Computed properties of Mg2AgGaSeO3 (Cm)

Mg2AgGaSeO3 was modelled from Mg2AgGaS4 (I-42m) by replacing 25% of the S by Se in an ordered pattern, then replacing S by O.

Method
Structure relaxed by r2SCAN in the program VASP. Also run on that structure: G0W0@HSE06 (VASP). Relaxed separately: PBEsol (VASP).

Computing times, on virtual CPUs of a shared Intel Xeon server
Method | k-points | One run
r2SCAN (VASP) | 6×6×6 | 2.5 min on 2 CPUs
PBEsol (VASP) | 6×6×6 | 2.3 min on 1 CPU
LMBJ (VASP) | 6×6×6 | 4.4 min on 1 CPU
MN12-SX (VASP) | 4×4×4 | 5.4 min on 16 CPUs
HSE06 (VASP) | 3×3×3 | 2.3 min on 12 CPUs
G0W0@HSE06 (VASP) | 3×3×3 | 28 min on 16 CPUs
evGW@r2SCAN (VASP) | 3×3×3 | 16 min on 16 CPUs
One run is the wall time to compute the 8-atom cell from scratch, at fixed geometry with those k-points, plus any analysis of its bands, orbitals and charges, which differs between methods. Semilocal runs correct the energies, forces and stresses of HSE06 (VASP) for a coarse k-mesh, and a single run's time leaves them out.

The cell's proportions changed by 30% as it relaxed. The G0W0@HSE06 k-mesh misses a band edge, which was reached by a step of 0.16 eV along the r2SCAN bands.

Structure
The crystal is monoclinic, Cm (No. 8), with a = 7.267 Å, b = 7.769 Å, c = 5.334 Å, β = 127.6°. Its sites are Mg 4b (0.030, 0.289, 0.554); Se 2a (0.857, 0, 0.253); O 4b (0.349, 0.203, 0.727), 2a (0.425, 0, 0.293); Ga 2a (0.447, 0, 0.963); Ag 2a (0.015, 0, 0.931).

Properties
Band gap (eV): r2SCAN gives 1.18, G0W0@HSE06 gives 2.43, PBEsol gives 0.68
Formation energy (eV/atom): r2SCAN gives −1.789, PBEsol gives −1.630
Volume per atom (Å³): r2SCAN gives 14.91, PBEsol gives 14.72
Bulk modulus (GPa): r2SCAN gives 90, PBEsol gives 87

In r2SCAN the gap is indirect; the valence edge is mainly Ag d, O p and Se p. evGW@r2SCAN tends to overestimate gaps. The self-consistent evGW@r2SCAN in the program VASP gives a band gap of 2.48 eV.

Stability
At 0 K, PBEsol finds no imaginary vibration at the zone centre, though the machine-learned potential SevenNet-0 finds a vibration that is very soft or unstable.